Relaxed structures: PbCdTe2

Films of PbCdTe2 with (11-20) faces were cut to different thicknesses. Each has the bulk's composition, and bare surfaces. Indices refer to the conventional cell of the ordered crystal (R-3m). On the cubic axes of the simpler crystal in which Cd and Pb aren't told apart, (11-20) is of the type {110}. The in-plane lattice was held at the bulk's, and all atoms relaxed.

PbCdTe2 (R-3m), relaxed in PBEsol (GPAW):
{"group": "R-3m", "cell": {"a": 4.393, "c": 21.431}, "sites": [["Cd", "3a", 0, 0, 0], ["Pb", "3b", 0, 0, 0.5], ["Te", "6c", 0, 0, 0.2576]]}

The (11-20) surface of PbCdTe2 (R-3m), 6.6 Å film, relaxed in PBEsol (GPAW):
12
Lattice="7.5816 0.002 0 -2.5467 7.169 0 0 0 17.4058" pbc="T T F"
Pb 3.791 0.001 6.421
Te 0.875 1.845 6.524
Te 4.16 5.327 6.524
Cd -1.273 3.585 6.872
Cd 0 0 8.703
Te 4.954 1.566 8.703
Pb 2.517 3.586 8.703
Te 0.081 5.605 8.703
Cd -1.273 3.585 10.534
Te 0.875 1.845 10.882
Te 4.16 5.327 10.882
Pb 3.791 0.001 10.985

The (11-20) surface of PbCdTe2 (R-3m), 8.8 Å film, relaxed in PBEsol (GPAW):
16
Lattice="7.5816 0.002 0 -2.5467 7.169 0 0 0 19.6086" pbc="T T F"
Te 1.086 2.074 6.102
Te 3.949 5.097 6.102
Pb 3.791 0.001 6.496
Cd -1.273 3.585 7.044
Cd 0 0 7.596
Pb 2.517 3.586 8.333
Te 5.176 1.556 8.631
Te -0.141 5.615 8.631
Te 1.132 2.03 10.977
Te 3.903 5.141 10.977
Pb 3.791 0.001 11.276
Cd -1.273 3.585 12.013
Cd 0 0 12.564
Pb 2.517 3.586 13.113
Te 5.222 1.513 13.507
Te -0.187 5.658 13.507
